LaAlLu2O6 (Amm2)

This crystal was modelled from LaYSc2O6 (Pm; itself made from La2O3 by substitution) by replacing Sc by Lu, then replacing Y by Al.

The geometry is from PBE (VASP, 520 eV cutoff) under symmetry constraints. Single-point runs followed with SCAN (VASP). Values from the machine-learned potential CHGNet 0.3.0 follow a separate relaxation.

Computing times, on virtual CPUs of a shared server
Method | k-points | One run
PBE (VASP) | 5×7×4 | 2.4 min on 2 CPUs
SCAN (VASP) | 5×7×4 | 5.8 min on 2 CPUs
CHGNet 0.3.0 | n/a | under 1 s on 1 CPU
One run is the wall time to compute the 10-atom cell from scratch, at fixed geometry with those k-points, plus any analysis of its bands, orbitals and charges, which differs between methods.

The crystal is orthorhombic (Amm2). Its primitive cell in extended XYZ format, in Å:
10
Lattice="6.0733 0 0.27 0 -3.5557 0 -0.1798 0 -6.0765" pbc="T T T"
O 4.311 0 -4.561
O 2.019 -1.778 -4.281
O 5.871 -1.778 0.157
O 3.998 -1.778 -2.272
O 2.413 0 -0.526
O 0.249 0 -2.723
Lu 0.715 0 -4.882
Lu 4.579 0 -0.959
Al 3.836 -1.778 -4.092
La 1.567 -1.778 -1.857

La has 7 O at 2.38 to 2.48 Å; Lu has 7 O at 2.21 to 2.48 Å; Al has 4 O at 1.83 to 1.90 Å.

At 0 K, CHGNet 0.3.0 finds no imaginary vibration in a supercell of 80 atoms.

Property | Method and value
Band gap (eV) | PBE gives 3.47, SCAN gives 4.01
Formation energy (eV/atom) | PBE gives −3.262
Volume per atom (Å³) | PBE gives 13.11, CHGNet 0.3.0 gives 12.91
Bulk modulus (GPa) | CHGNet 0.3.0 gives 146
Harmonic-mean electron mass (m_e) | PBE gives 0.522

In PBE the gap is indirect; the valence edge is mainly O p.